Trigonal Na3LaAs2 from first principles

This crystal was modelled from Li3LaAs2 (P-3m1) by replacing Li by Na.

Method
We optimised the atoms and lattice with plane-wave r2SCAN in VASP, keeping the symmetry. We then ran G0W0@HSE06 (VASP) on the result. For comparison we relaxed it with PBEsol (VASP).

Computing times, on virtual CPUs of a shared Intel Xeon server
Method | k-points | One run
r2SCAN (VASP) | 11×11×6 | not given
PBEsol (VASP) | 11×11×6 | not given
r2SCAN+D3(BJ) (GPAW) | 11×11×6 | 4.2 min on 8 CPUs
HSE06 (VASP) | 6×6×3 | not given
G0W0@HSE06 (VASP) | 4×4×2 | not given
evGW0@r2SCAN (VASP) | 4×4×2 | not given
RPA@r2SCAN (VASP) | n/a | not given
G0W0+BSE (VASP) | 8×8×4 | not given
One run is the wall time to compute the 6-atom cell from scratch, at fixed geometry with those k-points, plus any analysis of its bands, orbitals and charges, which differs between methods. The time of a method with +BSE in its name includes its semilocal bands and screening, but not the run whose gap it borrows. The RPA's time for a cell covers about twenty starts of its program, on the primitive cell and several k-meshes, which count as one run.

The G0W0@HSE06 gap is rough, as its basis and k-mesh aren't fully converged. Optical values are for the mean permittivity over polarisations, from direct transitions, broadened by 0.1 eV or more, and lack excitons, local fields and phonons. They have a k-mesh of their own (18×18×10), which can leave them a few per cent off. For G0W0@HSE06 they come from the transitions of r2SCAN, all moved by the difference between the direct gaps, which can jump by a few tenths of an eV where that gap changes its k-point or its bands. The onset of absorption is not the band gap. In tests on known crystals, it was typically 23% too low in PBEsol and 8% too low in r2SCAN. In tests on transparent crystals, the index at 589 nm was typically 11% too high in PBEsol and 6% too high in r2SCAN. A review of the runs doubts the refractive index at 589 nm, reflectance at 589 nm and onset of strong absorption (10 per μm) from G0W0@HSE06 (VASP) and evGW0@r2SCAN (VASP), as the result may have an error that comes from the set-up or the analysis.

Structure
The crystal is trigonal (P-3m1). Its primitive cell in POSCAR format:
Na3LaAs2
1.0
4.7185 0 0
-2.3592 4.0863 0
0 0 7.4422
Na As La
3 2 1
Direct
0 0 0
0.3333 0.6667 0.1611
0.6667 0.3333 0.8389
0.3333 0.6667 0.7297
0.6667 0.3333 0.2703
0 0 0.5

Properties
Property | r2SCAN | G0W0@HSE06 | PBEsol
Band gap (eV) | 1.32 | 1.63 | 1.04
Formation energy (eV/atom) | −0.937 | n/a | −0.715
Volume per atom (Å³) | 23.92 | n/a | 23.57
Onset of strong absorption (10 per μm), in eV | 1.94 | 2.43 | 1.60
Reflectance at 589 nm (%) | 42.0 | 31.4 | 49.3
Refractive index at 589 nm | 4.41 | 3.55 | 3.71

In r2SCAN the gap is indirect; the valence edge is mainly As p; the conduction edge is mainly La d. The self-consistent evGW0@r2SCAN in the program VASP gives a band gap of 1.50 eV.

Stability
At 0 K, PBEsol finds no imaginary vibration at the zone centre. The RPA's numerical error is about 5 meV per atom in a crystal with a clear gap and 15 in one without, or at times three times that, so it doesn't resolve smaller differences. In RPA@r2SCAN (VASP), at the r2SCAN geometry, this crystal's formation energy from the elements is −0.860 eV/atom.